Relaxed structures: Te

The crystal structure of Te was changed from C2/m to P3121 or R-3m. The composition was held, and the atoms and the lattice relaxed within each structure's symmetry.

Te (Pm-3m), started as C2/m, unstable to distortion according to a learned potential, relaxed in rVV10 (our DFT code):
{"group": "Pm-3m", "cell": {"a": 3.235}, "sites": [["Te", "1a", 0, 0, 0]]}

Te (Pm-3m), started as C2/m, unstable to distortion according to a learned potential, relaxed in r2SCAN+D4 (VASP):
{"group": "Pm-3m", "cell": {"a": 3.173}, "sites": [["Te", "1a", 0, 0, 0]]}

Te (P3121), relaxed in rVV10 (our DFT code):
{"group": "P3_121", "cell": {"a": 4.52, "c": 6.025}, "sites": [["Te", "3a", 0, 0.2722, "2/3"]]}

Te (P3121), relaxed in r2SCAN+D4 (VASP):
{"group": "P3_121", "cell": {"a": 4.494, "c": 5.936}, "sites": [["Te", "3a", 0, 0.2631, "2/3"]]}
